Ta3Mo5 (Pmmm)

The starting structure is that of Mo (Im-3m), with 3/8 of the Mo replaced by Ta in one ordered arrangement.

Structure relaxed by r2SCAN in the program VASP. Relaxed separately: PBEsol (VASP) and the machine-learned potential PET-MAD-S 1.6.

Computing times, on virtual CPUs of a shared Intel Xeon server
Method | k-points | One run
r2SCAN (VASP) | 12×9×4 | not given
r2SCAN (GPAW) | 12×9×4 | 4.6 min on 8 CPUs
PBEsol (VASP) | 12×9×4 | not given
PET-MAD-S 1.6 | n/a | under 1 s on 1 CPU
One run is the wall time to compute the 8-atom cell from scratch, at fixed geometry with those k-points, plus any analysis of its bands, orbitals and charges, which differs between methods.

The density of states is a broadened average over interpolated bands, and can be 20% or more from the value at the Fermi level itself.

Property | Method and value
Formation energy (eV/atom) | r2SCAN gives −0.122, PBEsol gives −0.119, PET-MAD-S 1.6 gives −0.110
Volume per atom (Å³) | r2SCAN gives 16.47, PBEsol gives 16.10, PET-MAD-S 1.6 gives 16.49
Bulk modulus (GPa) | PET-MAD-S 1.6 gives 176
Density of states at E_F (states/eV per atom) | r2SCAN gives 0.54, PBEsol gives 0.54

It has no band gap in r2SCAN, and the states at the Fermi level are mainly Mo d and Ta d. The force field EAM disagrees on the bulk modulus, giving 239 GPa.

At 0 K, PET-MAD-S 1.6 finds no imaginary vibration in a supercell of 64 atoms.

The crystal is orthorhombic, Pmmm (No. 47), with a = 3.208 Å, b = 4.497 Å, c = 9.130 Å. Its sites are Mo 1a (0, 0, 0), 2s (1/2, 0, 0.249), 1c (0, 0, 1/2), 1f (1/2, 1/2, 0); Ta 2r (0, 1/2, 0.243), 1h (1/2, 1/2, 1/2).